Relaxed structures: BSeF

In BSeF, a fraction x of the F atoms was replaced by Cl. Every composition used one cell of 12 atoms with 4 of these sites, and the atoms and the lattice relaxed.

BSeF (Amm2), relaxed in rVV10 (our DFT code):
{"group": "Amm2", "cell": {"a": 3.212, "b": 6.608, "c": 5.498}, "sites": [["B", "2a", 0, 0, 0.9949], ["F", "2a", 0, 0, 0.7534], ["Se", "2b", 0.5, 0, 0.2055]]}

BSeF (Amm2), relaxed in r2SCAN+D3(BJ) (our DFT code):
{"group": "Amm2", "cell": {"a": 3.18, "b": 6.626, "c": 5.568}, "sites": [["B", "2a", 0, 0, 0.9946], ["F", "2a", 0, 0, 0.7592], ["Se", "2b", 0.5, 0, 0.2]]}

BSeF (Amm2), relaxed in r2SCAN+D4 (our DFT code):
{"group": "Amm2", "cell": {"a": 3.18, "b": 6.646, "c": 5.58}, "sites": [["B", "2a", 0, 0, 0.9946], ["F", "2a", 0, 0, 0.7597], ["Se", "2b", 0.5, 0, 0.1996]]}

BSeF (Amm2), relaxed in LDA (CP2K):
{"group": "Amm2", "cell": {"a": 3.15, "b": 6.477, "c": 5.366}, "sites": [["B", "2a", 0, 0, 0.9955], ["F", "2a", 0, 0, 0.7496], ["Se", "2b", 0.5, 0, 0.2087]]}

B4Se4ClF3 (Amm2), relaxed in rVV10 (our DFT code):
{"group": "Amm2", "cell": {"a": 6.763, "b": 6.422, "c": 11.948}, "sites": [["B", "2a", 0, 0, 0.4873], ["B", "2a", 0, 0, 0.9886], ["B", "2b", 0.5, 0, 0.2626], ["B", "2b", 0.5, 0, 0.7619], ["Cl", "2a", 0, 0, 0.6324], ["F", "2a", 0, 0, 0.0995], ["F", "2b", 0.5, 0, 0.3738], ["F", "2b", 0.5, 0, 0.8731], ["Se", "4d", 0, 0.2492, 0.3913], ["Se", "4e", 0.5, 0.2493, 0.1652]]}

B4Se4ClF3 (Amm2), relaxed in r2SCAN+D3(BJ) (our DFT code):
{"group": "Amm2", "cell": {"a": 6.835, "b": 6.359, "c": 12.094}, "sites": [["B", "2a", 0, 0, 0.4869], ["B", "2a", 0, 0, 0.9879], ["B", "2b", 0.5, 0, 0.2634], ["B", "2b", 0.5, 0, 0.7627], ["Cl", "2a", 0, 0, 0.6293], ["F", "2a", 0, 0, 0.096], ["F", "2b", 0.5, 0, 0.3719], ["F", "2b", 0.5, 0, 0.8712], ["Se", "4d", 0, 0.2493, 0.393], ["Se", "4e", 0.5, 0.2494, 0.1685]]}

B4Se4ClF3 (Amm2), relaxed in r2SCAN+D4 (our DFT code):
{"group": "Amm2", "cell": {"a": 6.861, "b": 6.36, "c": 12.136}, "sites": [["B", "2a", 0, 0, 0.4861], ["B", "2a", 0, 0, 0.987], ["B", "2b", 0.5, 0, 0.2643], ["B", "2b", 0.5, 0, 0.7637], ["Cl", "2a", 0, 0, 0.628], ["F", "2a", 0, 0, 0.0948], ["F", "2b", 0.5, 0, 0.3724], ["F", "2b", 0.5, 0, 0.8718], ["Se", "4d", 0, 0.2493, 0.3925], ["Se", "4e", 0.5, 0.2494, 0.1697]]}

B4Se4ClF3 (Amm2), relaxed in LDA (CP2K):
{"group": "Amm2", "cell": {"a": 6.608, "b": 6.297, "c": 11.81}, "sites": [["B", "2a", 0, 0, 0.4812], ["B", "2a", 0, 0, 0.9823], ["B", "2b", 0.5, 0, 0.2685], ["B", "2b", 0.5, 0, 0.7679], ["Cl", "2a", 0, 0, 0.6265], ["F", "2a", 0, 0, 0.0937], ["F", "2b", 0.5, 0, 0.3802], ["F", "2b", 0.5, 0, 0.8797], ["Se", "4d", 0, 0.2496, 0.385], ["Se", "4e", 0.5, 0.2495, 0.1712]]}

B2Se2ClF (Amm2), relaxed in rVV10 (our DFT code):
{"group": "Amm2", "cell": {"a": 6.961, "b": 6.419, "c": 12.248}, "sites": [["B", "2a", 0, 0, 0.4955], ["B", "2a", 0, 0, 0.9965], ["B", "2b", 0.5, 0, 0.249], ["B", "2b", 0.5, 0, 0.7488], ["Cl", "2a", 0, 0, 0.6375], ["Cl", "2b", 0.5, 0, 0.3911], ["F", "2a", 0, 0, 0.1047], ["F", "2b", 0.5, 0, 0.857], ["Se", "4d", 0, 0.2495, 0.4016], ["Se", "4e", 0.5, 0.2483, 0.1545]]}

B2Se2ClF (Amm2), relaxed in r2SCAN+D3(BJ) (our DFT code):
{"group": "Amm2", "cell": {"a": 7.065, "b": 6.357, "c": 12.394}, "sites": [["B", "2a", 0, 0, 0.4947], ["B", "2a", 0, 0, 0.9956], ["B", "2b", 0.5, 0, 0.2501], ["B", "2b", 0.5, 0, 0.7499], ["Cl", "2a", 0, 0, 0.6341], ["Cl", "2b", 0.5, 0, 0.3896], ["F", "2a", 0, 0, 0.1011], ["F", "2b", 0.5, 0, 0.8555], ["Se", "4d", 0, 0.2495, 0.403], ["Se", "4e", 0.5, 0.2485, 0.1579]]}

B2Se2ClF (Amm2), relaxed in r2SCAN+D4 (our DFT code):
{"group": "Amm2", "cell": {"a": 7.099, "b": 6.358, "c": 12.434}, "sites": [["B", "2a", 0, 0, 0.4936], ["B", "2a", 0, 0, 0.9944], ["B", "2b", 0.5, 0, 0.2513], ["B", "2b", 0.5, 0, 0.751], ["Cl", "2a", 0, 0, 0.6326], ["Cl", "2b", 0.5, 0, 0.3903], ["F", "2a", 0, 0, 0.0997], ["F", "2b", 0.5, 0, 0.8563], ["Se", "4d", 0, 0.2495, 0.4022], ["Se", "4e", 0.5, 0.2485, 0.1593]]}

B2Se2ClF (Amm2), relaxed in LDA (CP2K):
{"group": "Amm2", "cell": {"a": 6.806, "b": 6.297, "c": 12.042}, "sites": [["B", "2a", 0, 0, 0.4917], ["B", "2a", 0, 0, 0.9929], ["B", "2b", 0.5, 0, 0.2524], ["B", "2b", 0.5, 0, 0.7522], ["Cl", "2a", 0, 0, 0.6346], ["Cl", "2b", 0.5, 0, 0.3954], ["F", "2a", 0, 0, 0.1023], ["F", "2b", 0.5, 0, 0.8616], ["Se", "4d", 0, 0.25, 0.3974], ["Se", "4e", 0.5, 0.2488, 0.1574]]}

B4Se4Cl3F (Amm2), relaxed in rVV10 (our DFT code):
{"group": "Amm2", "cell": {"a": 6.985, "b": 6.444, "c": 12.441}, "sites": [["B", "2a", 0, 0, 0.4618], ["B", "2a", 0, 0, 0.9623], ["B", "2b", 0.5, 0, 0.2776], ["B", "2b", 0.5, 0, 0.7774], ["Cl", "2a", 0, 0, 0.1018], ["Cl", "2a", 0, 0, 0.6013], ["Cl", "2b", 0.5, 0, 0.418], ["F", "2b", 0.5, 0, 0.884], ["Se", "4d", 0, 0.2494, 0.8694], ["Se", "4e", 0.5, 0.2486, 0.1847]]}

B4Se4Cl3F (Amm2), relaxed in r2SCAN+D3(BJ) (our DFT code):
{"group": "Amm2", "cell": {"a": 7.07, "b": 6.384, "c": 12.587}, "sites": [["B", "2a", 0, 0, 0.4611], ["B", "2a", 0, 0, 0.9616], ["B", "2b", 0.5, 0, 0.2786], ["B", "2b", 0.5, 0, 0.7784], ["Cl", "2a", 0, 0, 0.0984], ["Cl", "2a", 0, 0, 0.5979], ["Cl", "2b", 0.5, 0, 0.4164], ["F", "2b", 0.5, 0, 0.8824], ["Se", "4d", 0, 0.2495, 0.8708], ["Se", "4e", 0.5, 0.2487, 0.188]]}

B4Se4Cl3F (Amm2), relaxed in r2SCAN+D4 (our DFT code):
{"group": "Amm2", "cell": {"a": 7.107, "b": 6.385, "c": 12.634}, "sites": [["B", "2a", 0, 0, 0.4601], ["B", "2a", 0, 0, 0.9607], ["B", "2b", 0.5, 0, 0.2797], ["B", "2b", 0.5, 0, 0.7794], ["Cl", "2a", 0, 0, 0.097], ["Cl", "2a", 0, 0, 0.5965], ["Cl", "2b", 0.5, 0, 0.4169], ["F", "2b", 0.5, 0, 0.883], ["Se", "4d", 0, 0.2495, 0.8702], ["Se", "4e", 0.5, 0.2487, 0.1894]]}

B4Se4Cl3F (Amm2), relaxed in LDA (CP2K):
{"group": "Amm2", "cell": {"a": 6.813, "b": 6.319, "c": 12.241}, "sites": [["B", "2a", 0, 0, 0.4584], ["B", "2a", 0, 0, 0.959], ["B", "2b", 0.5, 0, 0.2807], ["B", "2b", 0.5, 0, 0.7806], ["Cl", "2a", 0, 0, 0.0994], ["Cl", "2a", 0, 0, 0.5988], ["Cl", "2b", 0.5, 0, 0.4218], ["F", "2b", 0.5, 0, 0.8882], ["Se", "4d", 0, 0.2494, 0.8655], ["Se", "4e", 0.5, 0.249, 0.1874]]}

BSeCl (Amm2), relaxed in HSE06+D3 (VASP):
{"group": "Amm2", "cell": {"a": 3.202, "b": 7.584, "c": 6.51}, "sites": [["B", "2a", 0, 0, 0.0146], ["Cl", "2a", 0, 0, 0.7507], ["Se", "2b", 0.5, 0, 0.1884]]}

BSeCl (Amm2), relaxed in rVV10 (our DFT code):
{"group": "Amm2", "cell": {"a": 3.238, "b": 7.145, "c": 6.232}, "sites": [["B", "2a", 0, 0, 0.0162], ["Cl", "2a", 0, 0, 0.7374], ["Se", "2b", 0.5, 0, 0.2003]]}

BSeCl (Amm2), relaxed in r2SCAN+D3(BJ) (our DFT code):
{"group": "Amm2", "cell": {"a": 3.209, "b": 7.248, "c": 6.292}, "sites": [["B", "2a", 0, 0, 0.016], ["Cl", "2a", 0, 0, 0.7419], ["Se", "2b", 0.5, 0, 0.196]]}

BSeCl (Amm2), relaxed in r2SCAN+D4 (our DFT code):
{"group": "Amm2", "cell": {"a": 3.209, "b": 7.296, "c": 6.315}, "sites": [["B", "2a", 0, 0, 0.0159], ["Cl", "2a", 0, 0, 0.7427], ["Se", "2b", 0.5, 0, 0.1952]]}

BSeCl (Amm2), relaxed in LDA (CP2K):
{"group": "Amm2", "cell": {"a": 3.176, "b": 6.999, "c": 6.132}, "sites": [["B", "2a", 0, 0, 0.0164], ["Cl", "2a", 0, 0, 0.736], ["Se", "2b", 0.5, 0, 0.2014]]}
